Relaxed structures: ZrTiGe2O8

Hydrostatic pressure was applied to ZrTiGe2O8. The atoms and the lattice relaxed at each pressure.

ZrTiGe2O8 (Immm), relaxed in HSE06 (our DFT code):
{"group": "Immm", "cell": {"a": 5.941, "b": 6.428, "c": 6.558}, "sites": [["Ge", "4e", 0.2479, 0.5, 0.5], ["O", "4i", 0, 0, 0.1861], ["O", "4j", 0, 0.5, 0.3159], ["O", "8n", 0.2342, 0.2042, 0.5], ["Ti", "2c", 0, 0, 0.5], ["Zr", "2d", 0, 0.5, 0]]}

ZrTiGe2O8 (Immm), relaxed in rev-vdW-DF2+U (VASP):
{"group": "Immm", "cell": {"a": 6.05, "b": 6.511, "c": 6.625}, "sites": [["Ge", "4e", 0.2479, 0.5, 0.5], ["O", "4i", 0, 0, 0.1878], ["O", "4j", 0, 0.5, 0.3143], ["O", "8n", 0.2379, 0.2042, 0.5], ["Ti", "2c", 0, 0, 0.5], ["Zr", "2d", 0, 0.5, 0]]}

ZrTiGe2O8 (Immm), at 2.5 GPa, relaxed in HSE06 (our DFT code):
{"group": "Immm", "cell": {"a": 5.929, "b": 6.401, "c": 6.529}, "sites": [["Ge", "4e", 0.248, 0.5, 0.5], ["O", "4i", 0, 0, 0.1865], ["O", "4j", 0, 0.5, 0.3157], ["O", "8n", 0.2342, 0.2046, 0.5], ["Ti", "2c", 0, 0, 0.5], ["Zr", "2d", 0, 0.5, 0]]}

ZrTiGe2O8 (Immm), at 2.5 GPa, relaxed in PBEsol (our DFT code):
{"group": "Immm", "cell": {"a": 5.933, "b": 6.432, "c": 6.546}, "sites": [["Ge", "4e", 0.2485, 0.5, 0.5], ["O", "4i", 0, 0, 0.1877], ["O", "4j", 0, 0.5, 0.3147], ["O", "8n", 0.2344, 0.2045, 0.5], ["Ti", "2c", 0, 0, 0.5], ["Zr", "2d", 0, 0.5, 0]]}

ZrTiGe2O8 (Immm), at 2.5 GPa, relaxed in r2SCAN (our DFT code):
{"group": "Immm", "cell": {"a": 5.941, "b": 6.418, "c": 6.545}, "sites": [["Ge", "4e", 0.248, 0.5, 0.5], ["O", "4i", 0, 0, 0.1868], ["O", "4j", 0, 0.5, 0.3155], ["O", "8n", 0.2344, 0.2056, 0.5], ["Ti", "2c", 0, 0, 0.5], ["Zr", "2d", 0, 0.5, 0]]}

ZrTiGe2O8 (Immm), at 2.5 GPa, relaxed in rev-vdW-DF2+U (VASP):
{"group": "Immm", "cell": {"a": 6.035, "b": 6.483, "c": 6.595}, "sites": [["Ge", "4e", 0.248, 0.5, 0.5], ["O", "4i", 0, 0, 0.1881], ["O", "4j", 0, 0.5, 0.3141], ["O", "8n", 0.2378, 0.2046, 0.5], ["Ti", "2c", 0, 0, 0.5], ["Zr", "2d", 0, 0.5, 0]]}

ZrTiGe2O8 (Immm), at 2.5 GPa, relaxed in LDA (CP2K):
{"group": "Immm", "cell": {"a": 5.885, "b": 6.371, "c": 6.476}, "sites": [["Ge", "4e", 0.2484, 0.5, 0.5], ["O", "4i", 0, 0, 0.1874], ["O", "4j", 0, 0.5, 0.3153], ["O", "8n", 0.2344, 0.2052, 0.5], ["Ti", "2c", 0, 0, 0.5], ["Zr", "2d", 0, 0.5, 0]]}

ZrTiGe2O8 (Immm), at 5 GPa, relaxed in HSE06 (our DFT code):
{"group": "Immm", "cell": {"a": 5.917, "b": 6.376, "c": 6.502}, "sites": [["Ge", "4e", 0.248, 0.5, 0.5], ["O", "4i", 0, 0, 0.1869], ["O", "4j", 0, 0.5, 0.3155], ["O", "8n", 0.2342, 0.205, 0.5], ["Ti", "2c", 0, 0, 0.5], ["Zr", "2d", 0, 0.5, 0]]}

ZrTiGe2O8 (Immm), at 5 GPa, relaxed in PBEsol (our DFT code):
{"group": "Immm", "cell": {"a": 5.92, "b": 6.405, "c": 6.518}, "sites": [["Ge", "4e", 0.2485, 0.5, 0.5], ["O", "4i", 0, 0, 0.1881], ["O", "4j", 0, 0.5, 0.3146], ["O", "8n", 0.2343, 0.2049, 0.5], ["Ti", "2c", 0, 0, 0.5], ["Zr", "2d", 0, 0.5, 0]]}

ZrTiGe2O8 (Immm), at 5 GPa, relaxed in rev-vdW-DF2+U (VASP):
{"group": "Immm", "cell": {"a": 6.02, "b": 6.456, "c": 6.566}, "sites": [["Ge", "4e", 0.2481, 0.5, 0.5], ["O", "4i", 0, 0, 0.1884], ["O", "4j", 0, 0.5, 0.314], ["O", "8n", 0.2378, 0.2049, 0.5], ["Ti", "2c", 0, 0, 0.5], ["Zr", "2d", 0, 0.5, 0]]}

ZrTiGe2O8 (Immm), at 5 GPa, relaxed in LDA (CP2K):
{"group": "Immm", "cell": {"a": 5.873, "b": 6.346, "c": 6.45}, "sites": [["Ge", "4e", 0.2485, 0.5, 0.5], ["O", "4i", 0, 0, 0.1877], ["O", "4j", 0, 0.5, 0.3152], ["O", "8n", 0.2343, 0.2056, 0.5], ["Ti", "2c", 0, 0, 0.5], ["Zr", "2d", 0, 0.5, 0]]}

ZrTiGe2O8 (Immm), at 10 GPa, relaxed in HSE06 (our DFT code):
{"group": "Immm", "cell": {"a": 5.894, "b": 6.331, "c": 6.453}, "sites": [["Ge", "4e", 0.2481, 0.5, 0.5], ["O", "4i", 0, 0, 0.1875], ["O", "4j", 0, 0.5, 0.3153], ["O", "8n", 0.2342, 0.2056, 0.5], ["Ti", "2c", 0, 0, 0.5], ["Zr", "2d", 0, 0.5, 0]]}

ZrTiGe2O8 (Immm), at 10 GPa, relaxed in PBEsol (our DFT code):
{"group": "Immm", "cell": {"a": 5.894, "b": 6.357, "c": 6.467}, "sites": [["Ge", "4e", 0.2487, 0.5, 0.5], ["O", "4i", 0, 0, 0.1887], ["O", "4j", 0, 0.5, 0.3144], ["O", "8n", 0.2343, 0.2055, 0.5], ["Ti", "2c", 0, 0, 0.5], ["Zr", "2d", 0, 0.5, 0]]}

ZrTiGe2O8 (Immm), at 10 GPa, relaxed in r2SCAN (our DFT code):
{"group": "Immm", "cell": {"a": 5.904, "b": 6.348, "c": 6.468}, "sites": [["Ge", "4e", 0.2482, 0.5, 0.5], ["O", "4i", 0, 0, 0.1878], ["O", "4j", 0, 0.5, 0.3152], ["O", "8n", 0.2344, 0.2066, 0.5], ["Ti", "2c", 0, 0, 0.5], ["Zr", "2d", 0, 0.5, 0]]}

ZrTiGe2O8 (Immm), at 10 GPa, relaxed in rev-vdW-DF2+U (VASP):
{"group": "Immm", "cell": {"a": 5.993, "b": 6.408, "c": 6.514}, "sites": [["Ge", "4e", 0.2482, 0.5, 0.5], ["O", "4i", 0, 0, 0.1889], ["O", "4j", 0, 0.5, 0.3138], ["O", "8n", 0.2376, 0.2054, 0.5], ["Ti", "2c", 0, 0, 0.5], ["Zr", "2d", 0, 0.5, 0]]}

ZrTiGe2O8 (Immm), at 10 GPa, relaxed in LDA (CP2K):
{"group": "Immm", "cell": {"a": 5.848, "b": 6.3, "c": 6.403}, "sites": [["Ge", "4e", 0.2486, 0.5, 0.5], ["O", "4i", 0, 0, 0.1882], ["O", "4j", 0, 0.5, 0.3151], ["O", "8n", 0.2343, 0.2062, 0.5], ["Ti", "2c", 0, 0, 0.5], ["Zr", "2d", 0, 0.5, 0]]}
